Relaxed structures: La3Pt4Zn4

In La3Pt4Zn4, one Zn atom in 12 was replaced by Ni, Ga or Cd. All runs used one cell of 33 atoms, in which the atoms and the lattice relaxed.

La3Pt4Zn4 (C2/m), relaxed in HSE06:
{"group": "C2/m", "cell": {"a": 8.636, "b": 14.488, "c": 4.134, "beta": 118.58}, "sites": [["La", "2a", 0, 0, 0], ["La", "4h", 0, 0.3731, 0.5], ["Pt", "4g", 0, 0.2183, 0], ["Pt", "4i", 0.2015, 0.5, 0.2009], ["Zn", "8j", 0.1935, 0.1742, 0.6937]]}

La3Pt4Zn4 (C2/m), relaxed in HSEsol:
{"group": "C2/m", "cell": {"a": 8.529, "b": 14.327, "c": 4.099, "beta": 118.71}, "sites": [["La", "2a", 0, 0, 0], ["La", "4h", 0, 0.3732, 0.5], ["Pt", "4g", 0, 0.2177, 0], ["Pt", "4i", 0.2014, 0.5, 0.2009], ["Zn", "8j", 0.1942, 0.1747, 0.6943]]}

Ni substituting for Zn in La3Pt4Zn4 (C2/m), 1 in 12, relaxed in r2SCAN:
33
Lattice="2.0806 -3.7503 -7.2263 -2.0723 3.6896 -7.192 8.3071 7.4407 0.0272" pbc="T T T"
La 4.151 3.676 -12.562
Zn 2.088 1.389 -11.884
Zn 6.243 5.978 -11.902
Pt 0.02 -0.05 -11.302
Pt 2.086 3.64 -10.28
Pt 6.239 3.713 -10.346
Ni 0.027 2.188 -9.846
Zn 4.197 2.267 -9.699
Zn 4.154 5.132 -9.708
Zn 8.36 5.109 -9.718
La 2.063 0.043 -9.047
La 6.282 7.477 -9.047
Pt 4.135 -1.521 -7.197
Pt 0.013 1.506 -7.218
Pt 4.163 1.491 -7.186
La 2.081 3.698 -7.173
La 6.238 3.719 -7.207
La 10.383 3.696 -7.199
Pt 4.168 5.923 -7.19
Pt 8.327 5.927 -7.211
Pt 4.136 8.916 -7.18
La 6.242 7.433 -5.355
La 2.081 -0.022 -5.336
Zn -0.012 2.244 -4.66
Zn 4.166 2.259 -4.669
Zn 4.139 5.131 -4.676
Zn 8.323 5.122 -4.711
Pt 2.07 3.668 -4.053
Pt 6.23 3.718 -4.062
Pt 8.303 7.322 -3.094
Zn 6.174 5.99 -2.49
Zn 2.04 1.315 -2.432
La 4.12 3.674 -1.816

Ni substituting for Zn in La3Pt4Zn4 (C2/m), 1 in 12, relaxed in PBEsol:
33
Lattice="2.0733 -3.7015 -7.1441 -2.0633 3.6327 -7.1051 8.2727 7.334 0.0305" pbc="T T T"
La 4.133 3.618 -12.419
Zn 6.216 5.879 -11.758
Zn 2.082 1.368 -11.739
Pt 0.023 -0.062 -11.174
Pt 2.077 3.585 -10.153
Pt 6.213 3.652 -10.224
Ni 0.029 2.139 -9.732
Zn 4.179 2.213 -9.595
Zn 8.326 5.031 -9.602
Zn 4.139 5.058 -9.593
La 2.052 0.035 -8.935
La 6.258 7.363 -8.934
La 2.067 -3.693 -7.143
Pt 4.118 -1.483 -7.114
Pt 0.014 1.471 -7.138
Pt 4.145 1.452 -7.101
La 2.074 3.642 -7.083
La 6.214 3.66 -7.123
Pt 4.153 5.85 -7.102
Pt 8.293 5.86 -7.125
Pt 4.12 8.767 -7.09
La 2.076 -0.023 -5.277
La 6.217 7.32 -5.293
Zn 8.294 5.051 -4.654
Zn -0.011 2.193 -4.6
Zn 4.151 2.218 -4.608
Zn 4.117 5.064 -4.614
Pt 2.06 3.608 -3.998
Pt 6.206 3.667 -4.015
Pt 8.273 7.215 -3.05
Zn 6.15 5.896 -2.461
Zn 2.032 1.308 -2.408
La 4.108 3.619 -1.786

Ni substituting for Zn in La3Pt4Zn4 (C2/m), 1 in 12, relaxed in HSE06:
33
Lattice="2.0793 -3.8014 -7.2392 -2.0643 3.7281 -7.1968 8.2861 7.529 0.0294" pbc="T T T"
La 4.145 3.711 -12.58
Zn 2.085 1.406 -11.894
Zn 6.226 6.026 -11.912
Pt 0.03 -0.083 -11.331
Pt 6.227 3.744 -10.359
Pt 2.093 3.689 -10.287
Ni 0.043 2.168 -9.906
Zn 4.192 2.275 -9.714
Zn 4.157 5.206 -9.722
Zn 8.348 5.164 -9.726
La 2.045 0.059 -9.054
La 6.289 7.578 -9.061
La 2.077 -3.793 -7.238
Pt 4.123 -1.52 -7.209
Pt 0.018 1.499 -7.2
Pt 4.154 1.489 -7.196
La 2.078 3.741 -7.179
La 6.224 3.762 -7.217
Pt 4.163 6.01 -7.198
Pt 8.31 6.011 -7.22
Pt 4.126 9.002 -7.184
La 6.226 7.522 -5.359
La 2.083 -0.033 -5.329
Zn 4.157 2.275 -4.674
Zn 4.125 5.197 -4.683
Zn 8.314 5.185 -4.718
Zn -0.001 2.247 -4.641
Pt 2.064 3.708 -4.053
Pt 6.217 3.763 -4.068
Pt 8.279 7.393 -3.09
Zn 6.152 6.042 -2.496
Zn 2.025 1.335 -2.43
La 4.104 3.713 -1.814

Ni substituting for Zn in La3Pt4Zn4 (C2/m), 1 in 12, relaxed in HSEsol:
33
Lattice="2.064 -3.7532 -7.161 -2.0459 3.6714 -7.1132 8.2191 7.4243 0.0321" pbc="T T T"
La 4.113 3.652 -12.44
Zn 2.072 1.381 -11.754
Zn 6.176 5.931 -11.77
Pt 0.034 -0.094 -11.213
Pt 2.074 3.631 -10.16
Pt 6.178 3.684 -10.233
Ni 0.045 2.13 -9.803
Zn 4.156 2.228 -9.616
Zn 4.123 5.129 -9.617
Zn 8.282 5.083 -9.619
La 2.028 0.049 -8.951
La 6.239 7.461 -8.955
La 2.06 -3.743 -7.159
Pt 4.09 -1.503 -7.13
Pt 0.019 1.477 -7.123
Pt 4.121 1.468 -7.115
La 2.065 3.687 -7.091
La 6.176 3.705 -7.136
Pt 4.132 5.921 -7.116
Pt 8.244 5.924 -7.137
Pt 4.096 8.873 -7.098
La 2.072 -0.032 -5.272
La 6.174 7.411 -5.296
Zn 8.253 5.114 -4.659
Zn -0.001 2.202 -4.58
Zn 4.128 2.24 -4.613
Zn 4.089 5.127 -4.62
Pt 2.046 3.649 -4.011
Pt 6.169 3.714 -4.031
Pt 8.217 7.286 -3.044
Zn 6.105 5.953 -2.471
Zn 2.01 1.325 -2.411
La 4.074 3.662 -1.789

Ga substituting for Zn in La3Pt4Zn4 (C2/m), 1 in 12, relaxed in r2SCAN:
33
Lattice="2.0754 -3.7498 -7.2285 -2.0704 3.7449 -7.2245 8.2977 7.4981 -0.0003" pbc="T T T"
La 4.162 3.751 -12.604
Zn 2.091 1.425 -11.96
Zn 6.245 6.067 -11.943
Pt 0.005 0.027 -11.282
Pt 2.049 3.702 -10.364
Pt 6.23 3.763 -10.378
Ga -0.008 2.284 -9.752
Zn 8.326 5.195 -9.763
Zn 4.162 2.316 -9.731
Zn 4.12 5.165 -9.739
La 2.094 0 -9.061
La 6.205 7.468 -9.065
Pt 4.158 -1.526 -7.235
Pt -0.005 1.542 -7.249
Pt 4.157 1.528 -7.216
La 2.081 3.747 -7.211
La 6.226 3.752 -7.225
La 10.368 3.75 -7.228
Pt 4.146 5.968 -7.222
Pt 8.299 5.971 -7.236
Pt 4.152 9.023 -7.225
La 2.065 0 -5.403
La 6.23 7.5 -5.391
Zn -0.011 2.305 -4.718
Zn 4.149 2.289 -4.687
Zn 4.155 5.188 -4.704
Zn 8.282 5.178 -4.729
Pt 2.08 3.75 -4.067
Pt 6.221 3.742 -4.072
Pt 0.024 -0.021 -3.146
Zn 2.08 1.465 -2.531
Zn 6.226 6.068 -2.516
La 4.156 3.757 -1.828

Ga substituting for Zn in La3Pt4Zn4 (C2/m), 1 in 12, relaxed in PBEsol:
33
Lattice="2.0653 -3.6951 -7.1454 -2.0613 3.6943 -7.1438 8.2596 7.3928 -0.0019" pbc="T T T"
La 4.141 3.701 -12.466
Zn 2.08 1.418 -11.823
Zn 6.215 5.975 -11.805
Pt 0.005 0.028 -11.159
Pt 6.202 3.714 -10.26
Pt 2.04 3.655 -10.247
Zn 8.285 5.134 -9.656
Ga -0.009 2.251 -9.638
Zn 4.143 2.279 -9.624
Zn 4.103 5.104 -9.631
La 2.083 0.004 -8.955
La 6.176 7.366 -8.961
Pt 4.138 -1.484 -7.155
Pt -0.005 1.504 -7.164
Pt 8.259 5.909 -7.155
Pt 4.137 1.489 -7.134
La 2.072 3.697 -7.129
La 6.197 3.7 -7.143
La 10.318 3.701 -7.147
Pt 4.127 5.905 -7.141
Pt 4.133 8.879 -7.147
La 2.055 -0.004 -5.346
La 6.202 7.397 -5.337
Zn -0.006 2.265 -4.659
Zn 8.24 5.113 -4.673
Zn 4.125 2.248 -4.631
Zn 4.139 5.127 -4.647
Pt 2.071 3.704 -4.024
Pt 6.19 3.685 -4.027
Pt 0.021 -0.017 -3.11
Zn 2.07 1.455 -2.509
Zn 6.198 5.972 -2.495
La 4.136 3.704 -1.804

Ga substituting for Zn in La3Pt4Zn4 (C2/m), 1 in 12, relaxed in HSE06:
33
Lattice="2.0729 -3.7876 -7.2431 -2.0654 3.7835 -7.2388 8.2811 7.5736 -0.0022" pbc="T T T"
La 4.156 3.79 -12.631
Zn 2.09 1.456 -11.978
Zn 6.237 6.119 -11.965
Pt 0.009 0.034 -11.303
Pt 2.043 3.738 -10.382
Pt 6.222 3.803 -10.4
Ga -0.006 2.295 -9.777
Zn 4.157 2.329 -9.754
Zn 4.114 5.229 -9.762
Zn 8.319 5.261 -9.789
La 2.09 0.006 -9.076
La 6.199 7.548 -9.085
Pt -0.003 1.548 -7.274
Pt 8.285 6.046 -7.251
Pt 4.151 -1.525 -7.249
Pt 4.15 1.529 -7.231
La 2.075 3.784 -7.226
La 6.216 3.794 -7.24
La 10.351 3.786 -7.247
Pt 4.138 6.046 -7.237
Pt 4.143 9.098 -7.242
La 2.058 -0.003 -5.41
La 6.221 7.578 -5.407
Zn -0.013 2.316 -4.728
Zn 4.139 2.298 -4.695
Zn 8.265 5.242 -4.736
Zn 4.148 5.253 -4.712
Pt 2.076 3.788 -4.076
Pt 6.208 3.776 -4.081
Pt 0.026 -0.03 -3.15
Zn 2.071 1.486 -2.535
Zn 6.212 6.114 -2.527
La 4.145 3.791 -1.831

Ga substituting for Zn in La3Pt4Zn4 (C2/m), 1 in 12, relaxed in HSEsol:
33
Lattice="2.056 -3.7354 -7.1611 -2.0486 3.7343 -7.1585 8.2145 7.4725 -0.0037" pbc="T T T"
La 4.122 3.741 -12.492
Zn 2.072 1.443 -11.838
Zn 6.186 6.034 -11.825
Pt 0.008 0.033 -11.185
Pt 2.028 3.692 -10.261
Pt 6.172 3.754 -10.276
Ga -0.006 2.263 -9.672
Zn 4.123 2.296 -9.652
Zn 4.081 5.166 -9.66
Zn 8.249 5.199 -9.687
La 2.074 0.006 -8.973
La 6.146 7.449 -8.982
Pt 4.118 -1.504 -7.168
Pt -0.003 1.527 -7.19
Pt 4.117 1.51 -7.151
La 6.166 3.744 -7.16
La 10.267 3.737 -7.166
Pt 4.105 5.966 -7.157
Pt 8.218 5.967 -7.17
Pt 4.11 8.979 -7.163
La 2.059 3.735 -7.145
La 2.043 -0.002 -5.353
La 6.17 7.479 -5.349
Zn -0.01 2.281 -4.668
Zn 4.116 5.189 -4.652
Zn 8.199 5.178 -4.676
Zn 4.106 2.264 -4.636
Pt 2.06 3.74 -4.039
Pt 6.158 3.727 -4.044
Pt 0.024 -0.024 -3.109
Zn 2.056 1.472 -2.515
Zn 6.163 6.029 -2.507
La 4.113 3.741 -1.81

Cd substituting for Zn in La3Pt4Zn4 (C2/m), 1 in 12, relaxed in r2SCAN:
33
Lattice="2.0746 -3.7522 -7.2386 -2.0659 3.7989 -7.2607 8.295 7.5586 -0.0295" pbc="T T T"
La 8.289 7.598 -14.5
La 4.137 3.789 -12.7
Zn 2.052 1.46 -11.988
Zn 6.177 6.112 -11.979
Pt 8.272 7.496 -11.381
Pt 2.162 3.925 -10.482
Pt 6.193 3.748 -10.426
Cd 0.028 2.344 -9.798
Zn 4.095 2.326 -9.803
Zn 8.209 5.242 -9.75
Zn 4.204 5.289 -9.804
La 2.08 -0.08 -9.094
La 6.201 7.568 -9.078
Pt 4.157 -1.532 -7.253
Pt 4.145 1.563 -7.285
La 2.098 3.804 -7.274
La 6.222 3.797 -7.259
Pt 4.161 6.041 -7.273
Pt 4.147 9.116 -7.274
Pt 0.009 1.504 -7.171
Pt 8.288 6.042 -7.246
La 2.109 0.069 -5.446
La 6.215 7.586 -5.399
Zn 4.185 2.391 -4.774
Zn 4.153 5.241 -4.761
Zn 0.022 2.359 -4.74
Zn 8.328 5.273 -4.728
Pt 2.082 3.798 -4.108
Pt 6.249 3.846 -4.093
Pt -0.048 0.142 -3.167
Zn 2.118 1.483 -2.552
Zn 6.256 6.14 -2.525
La 4.169 3.811 -1.88

Cd substituting for Zn in La3Pt4Zn4 (C2/m), 1 in 12, relaxed in PBEsol:
33
Lattice="2.0656 -3.6972 -7.1526 -2.0558 3.7473 -7.1763 8.2577 7.4525 -0.0319" pbc="T T T"
La 8.254 7.496 -14.33
La 4.119 3.732 -12.559
Zn 2.038 1.454 -11.836
Zn 6.145 6.011 -11.83
Pt 8.231 7.387 -11.252
Pt 2.153 3.872 -10.361
Pt 6.161 3.688 -10.303
Cd 0.032 2.313 -9.683
Zn 4.071 2.283 -9.692
Zn 4.189 5.234 -9.703
Zn 8.165 5.174 -9.638
La 2.065 -0.08 -8.984
La 6.178 7.471 -8.967
Pt 4.138 -1.488 -7.165
Pt 4.13 1.518 -7.202
La 6.195 3.746 -7.175
La 2.089 3.751 -7.196
Pt 4.142 5.978 -7.194
Pt 8.251 5.975 -7.16
Pt 4.128 8.969 -7.189
Pt 0.008 1.462 -7.092
La 2.104 0.076 -5.383
La 6.185 7.478 -5.338
Zn 0.019 2.322 -4.686
Zn 4.176 2.356 -4.723
Zn 4.133 5.17 -4.712
Zn 8.299 5.222 -4.66
Pt 2.073 3.74 -4.068
Pt 6.228 3.802 -4.048
Pt -0.045 0.144 -3.125
Zn 2.111 1.474 -2.524
Zn 6.231 6.051 -2.495
La 4.152 3.761 -1.86

Cd substituting for Zn in La3Pt4Zn4 (C2/m), 1 in 12, relaxed in HSE06:
33
Lattice="2.0708 -3.7884 -7.2556 -2.0624 3.8384 -7.2793 8.2822 7.6355 -0.0309" pbc="T T T"
La 8.276 7.679 -14.537
La 4.131 3.83 -12.734
Zn 2.051 1.486 -12.018
Zn 6.171 6.168 -12.01
Pt 8.258 7.587 -11.406
Pt 6.179 3.791 -10.455
Pt 2.157 3.957 -10.508
Zn 4.086 2.339 -9.827
Cd 0.029 2.367 -9.817
Zn 8.197 5.306 -9.784
Zn 4.192 5.356 -9.832
La 2.072 -0.076 -9.113
La 6.195 7.651 -9.1
Pt 4.15 -1.527 -7.27
Pt 4.14 1.561 -7.3
La 2.095 3.843 -7.289
La 6.211 3.839 -7.28
Pt 4.153 6.12 -7.292
Pt 8.274 6.12 -7.27
Pt 4.141 9.195 -7.296
Pt 0.008 1.504 -7.192
La 2.107 0.07 -5.46
La 6.203 7.66 -5.42
Zn 4.184 2.403 -4.781
Zn 4.145 5.303 -4.772
Zn 0.013 2.369 -4.75
Zn 8.316 5.341 -4.74
Pt 2.078 3.828 -4.117
Pt 6.242 3.887 -4.102
Pt -0.043 0.138 -3.176
Zn 2.119 1.506 -2.557
Zn 6.245 6.196 -2.534
La 4.164 3.854 -1.882

Cd substituting for Zn in La3Pt4Zn4 (C2/m), 1 in 12, relaxed in HSEsol:
33
Lattice="2.0539 -3.7351 -7.1725 -2.0443 3.7885 -7.1976 8.2121 7.5321 -0.0334" pbc="T T T"
La 8.209 7.58 -14.375
La 4.096 3.778 -12.595
Zn 2.033 1.474 -11.872
Zn 6.117 6.078 -11.865
Pt 8.187 7.484 -11.287
Pt 2.143 3.908 -10.381
Pt 6.124 3.739 -10.331
Cd 0.032 2.336 -9.712
Zn 4.051 2.301 -9.725
Zn 8.123 5.242 -9.681
Zn 4.162 5.298 -9.735
La 2.053 -0.073 -9.008
La 6.144 7.556 -8.997
Pt 4.116 -1.505 -7.186
Pt 4.107 1.541 -7.22
La 2.078 3.792 -7.212
La 6.159 3.788 -7.199
Pt 4.118 6.039 -7.213
Pt 8.204 6.038 -7.188
Pt 4.106 9.072 -7.214
Pt 0.009 1.487 -7.111
La 2.093 0.073 -5.397
La 6.15 7.554 -5.36
Zn 0.012 2.333 -4.69
Zn 4.153 2.37 -4.725
Zn 4.108 5.233 -4.717
Zn 8.25 5.281 -4.678
Pt 2.06 3.773 -4.082
Pt 6.193 3.84 -4.066
Pt -0.044 0.138 -3.129
Zn 2.101 1.491 -2.535
Zn 6.191 6.111 -2.511
La 4.129 3.802 -1.863
